Crystal record: Na2BeGeSeS3 (P1)

Na2BeGeSeS3 was modelled from Na2BeGeSe4 (I-4) by replacing 75% of the Se by S in an ordered pattern.

The geometry is from r2SCAN (500 eV cutoff). Single-point runs followed with the hybrid HSE06. Values from PBEsol follow a separate relaxation.

Computing times, on virtual CPUs of a shared AMD EPYC server
Method | k-points | One run
r2SCAN | 6×6×6 | 2.7 min on 1 CPU
PBEsol | 6×6×6 | 1.7 min on 1 CPU
HSE06 | 3×3×3 | 80 s on 1 CPU
One run is the wall time to compute the 8-atom cell from scratch, at fixed geometry with those k-points, plus any analysis of its bands, orbitals and charges, which differs between methods.

The formation energy's elemental references include the S8 molecule.

Property | Method and value
Band gap (eV) | r2SCAN gives 3.06, HSE06 gives 3.72, PBEsol gives 2.54
Formation energy (eV/atom) | r2SCAN gives −1.016, PBEsol gives −0.868
Volume per atom (Å³) | r2SCAN gives 21.53, PBEsol gives 21.19
Mean static permittivity | r2SCAN gives 8.8, PBEsol gives 9.8
Harmonic-mean electron mass (m_e) | r2SCAN gives 2.058

In r2SCAN the gap is indirect; the valence edge is mainly S p and Se p; the conduction edge is mainly S p and Ge s.

At 0 K, r2SCAN finds no imaginary vibration at the zone centre, though the machine-learned potential PET-MAD-S 1.6 finds a vibration that is very soft or unstable.

The crystal is triclinic (P1). Its primitive cell in extended XYZ format, in Å:
8
Lattice="-3.2405 3.1206 4.3793 3.1002 -3.1305 4.2837 3.252 3.142 -4.3867" pbc="T T T"
Be -0.018 0.052 4.285
Na 3.06 3.061 4.178
Na 3.185 -0.084 2.239
Ge -0.064 3.156 2.182
S -1.13 1.583 3.353
S 4.264 1.617 -1.057
S 1.481 1.111 5.302
Se 1.601 2.026 0.954

Na has 3 S at 2.75 to 2.83 and 1 Se at 2.87 to 2.93 Å; Be has 3 S at 2.10 to 2.11 and 1 Se at 2.27 Å; Ge has 3 S at 2.23 and 1 Se at 2.36 Å.